Relaxed structures: CaMoO4

In CaMoO4, a fraction x of the Ca atoms was replaced by Sr. Every composition used one cell of 12 atoms with 2 of these sites, and the atoms and the lattice relaxed.

CaMoO4 (I41/a), relaxed in r2SCAN-L (VASP):
{"group": "I4_1/a", "origin": 2, "cell": {"a": 5.229, "c": 11.376}, "sites": [["Ca", "4b", 0, 0.25, 0.625], ["Mo", "4a", 0, 0.25, 0.125], ["O", "16f", 0.1518, 0.4936, 0.2102]]}

SrCaMo2O8 (I-4), relaxed in r2SCAN-L (VASP):
{"group": "I-4", "cell": {"a": 5.327, "c": 11.684}, "sites": [["Ca", "2a", 0, 0, 0], ["Mo", "2b", 0, 0, 0.5], ["Mo", "2d", 0, 0.5, 0.75], ["O", "8g", 0.1379, 0.7418, 0.8352], ["O", "8g", 0.1527, 0.2383, 0.4184], ["Sr", "2c", 0, 0.5, 0.25]]}

SrCaMo2O8 (I-4), relaxed in r2SCAN+D3(BJ)-ATM (our DFT code):
{"group": "I-4", "cell": {"a": 5.308, "c": 11.631}, "sites": [["Ca", "2a", 0, 0, 0], ["Mo", "2b", 0, 0, 0.5], ["Mo", "2d", 0, 0.5, 0.75], ["O", "8g", 0.1382, 0.7409, 0.8351], ["O", "8g", 0.1522, 0.2374, 0.4183], ["Sr", "2c", 0, 0.5, 0.25]]}

SrMoO4 (I41/a), relaxed in r2SCAN-L (VASP):
{"group": "I4_1/a", "origin": 2, "cell": {"a": 5.418, "c": 11.999}, "sites": [["Mo", "4b", 0, 0.25, 0.625], ["O", "16f", 0.139, 0.4872, 0.7068], ["Sr", "4a", 0, 0.25, 0.125]]}
